Relaxed structures: Hf2Fe2Zn

One point defect at a time was put into Hf2Fe2Zn: Zn vacancy; Hf vacancy. The perfect cell has 30 atoms. Its lattice was held, and the atoms relaxed.

Hf2Fe2Zn (P4/mbm), spin-polarized, relaxed in r2SCAN:
{"group": "P4/mbm", "cell": {"a": 6.662, "c": 3.674}, "sites": [["Fe", "4h", 0.1193, 0.3807, 0.5], ["Hf", "4g", 0.1773, 0.6773, 0], ["Zn", "2b", 0, 0, 0.5]]}

A neutral Zn vacancy in Hf2Fe2Zn (P4/mbm), 30-atom cell, spin-polarized, relaxed in r2SCAN:
{"group": "P4/m", "cell": {"a": 6.662, "c": 11.021}, "sites": [["Fe", "4j", 0.1087, 0.3677, 0], ["Fe", "8l", 0.1115, 0.3711, 0.3321], ["Hf", "4k", 0.1842, 0.667, 0.5], ["Hf", "8l", 0.1863, 0.6612, 0.1666], ["Zn", "1c", 0.5, 0.5, 0], ["Zn", "2g", 0, 0, 0.3347], ["Zn", "2h", 0.5, 0.5, 0.3344]]}

A neutral Zn vacancy in Hf2Fe2Zn (P4/mbm), 30-atom cell, spin-polarized, relaxed in PBEsol:
{"group": "P4/m", "cell": {"a": 6.347, "c": 11.287}, "sites": [["Fe", "4j", 0.0805, 0.3086, 0], ["Fe", "8l", 0.1137, 0.3777, 0.3296], ["Hf", "4k", 0.1851, 0.6829, 0.5], ["Hf", "8l", 0.1857, 0.672, 0.1587], ["Zn", "1c", 0.5, 0.5, 0], ["Zn", "2g", 0, 0, 0.3318], ["Zn", "2h", 0.5, 0.5, 0.334]]}

A neutral Hf vacancy in Hf2Fe2Zn (P4/mbm), 30-atom cell, spin-polarized, relaxed in r2SCAN:
29
Lattice="6.6624 0 0 0 6.6624 0 0 0 11.0205" pbc="T T T"
Hf 2.151 1.096 0.111
Hf 5.497 2.189 0.08
Hf 4.405 5.504 0.111
Fe 1.174 4.528 0.199
Fe 0.874 2.619 1.827
Fe 5.928 4.227 1.827
Zn 6.649 0.058 1.868
Fe 4.058 0.749 1.879
Zn 3.367 3.34 1.868
Hf 5.516 2.207 3.602
Hf 2.196 1.235 3.696
Hf 1.25 4.603 3.677
Hf 4.544 5.549 3.696
Zn 0.052 0.045 5.542
Fe 0.802 2.561 5.531
Zn 3.354 3.406 5.542
Fe 5.87 4.155 5.531
Fe 2.635 5.988 5.545
Fe 4.226 0.918 5.615
Hf 1.215 4.569 7.315
Hf 2.182 1.222 7.46
Hf 4.531 5.535 7.46
Hf 5.572 2.263 7.558
Zn 6.653 0.128 9.303
Fe 4.071 0.762 9.256
Zn 3.436 3.344 9.303
Fe 0.952 2.725 9.402
Fe 6.034 4.305 9.402
Fe 2.353 5.707 9.424

A neutral Hf vacancy in Hf2Fe2Zn (P4/mbm), 30-atom cell, spin-polarized, relaxed in PBEsol:
29
Lattice="6.3466 0 0 0 6.3466 0 0 0 11.2867" pbc="T T T"
Hf 2.05 1.172 0.1
Hf 5.207 2.055 0.118
Hf 4.324 5.245 0.1
Fe 1.145 4.339 0.204
Zn 0.03 0.056 1.915
Fe 3.754 0.602 1.939
Fe 0.827 2.512 1.89
Zn 3.208 3.225 1.915
Fe 5.664 4.022 1.89
Hf 5.198 2.045 3.638
Hf 2.043 1.227 3.784
Hf 1.197 4.391 3.839
Hf 4.379 5.238 3.784
Zn 0.046 0.009 5.696
Fe 4.06 0.908 5.729
Fe 0.71 2.415 5.664
Zn 3.161 3.24 5.696
Fe 5.568 3.904 5.664
Fe 2.573 5.767 5.67
Hf 1.197 4.392 7.467
Hf 2.073 1.226 7.638
Hf 4.378 5.267 7.638
Hf 5.257 2.105 7.721
Zn 6.34 0.183 9.509
Fe 3.792 0.64 9.516
Zn 3.335 3.187 9.509
Fe 0.916 2.63 9.611
Fe 5.782 4.111 9.611
Fe 2.176 5.371 9.645
